Relaxed structures: CoPt2Al

One point defect at a time was put into CoPt2Al: Co vacancy; Al-on-Pt antisite. The perfect cell has 32 atoms. Its lattice was held, and the atoms relaxed.

CoPt2Al (P4/mmm), spin-polarized, relaxed in PBEsol:
{"group": "P4/mmm", "cell": {"a": 3.851, "c": 3.632}, "sites": [["Al", "1c", 0.5, 0.5, 0], ["Co", "1a", 0, 0, 0], ["Pt", "2e", 0, 0.5, 0.5]]}

A neutral Co vacancy in CoPt2Al (P4/mmm), 32-atom cell, spin-polarized, relaxed in PBEsol:
{"group": "I4/mmm", "cell": {"a": 7.702, "c": 14.529}, "sites": [["Al", "8f", 0.25, 0.25, 0.25], ["Al", "8h", 0.2477, 0.2477, 0], ["Co", "2b", 0, 0, 0.5], ["Co", "4c", 0, 0.5, 0], ["Co", "4d", 0, 0.5, 0.25], ["Co", "4e", 0, 0, 0.2484], ["Pt", "16n", 0, 0.2488, 0.1241], ["Pt", "16n", 0, 0.2499, 0.3749]]}

A neutral Al-on-Pt antisite in CoPt2Al (P4/mmm), 32-atom cell, spin-polarized, relaxed in PBEsol:
{"group": "Immm", "cell": {"a": 7.702, "b": 7.702, "c": 14.529}, "sites": [["Al", "2a", 0, 0, 0], ["Al", "8l", 0, 0.2481, 0.3766], ["Al", "8l", 0, 0.2616, 0.1296], ["Co", "8m", 0.2389, 0, 0.124], ["Co", "8m", 0.2496, 0.5, 0.125], ["Pt", "2b", 0, 0.5, 0.5], ["Pt", "2c", 0, 0, 0.5], ["Pt", "2d", 0, 0.5, 0], ["Pt", "4i", 0, 0, 0.2512], ["Pt", "4j", 0, 0.5, 0.2558], ["Pt", "8k", 0.25, 0.25, 0.25], ["Pt", "8n", 0.2417, 0.2449, 0]]}
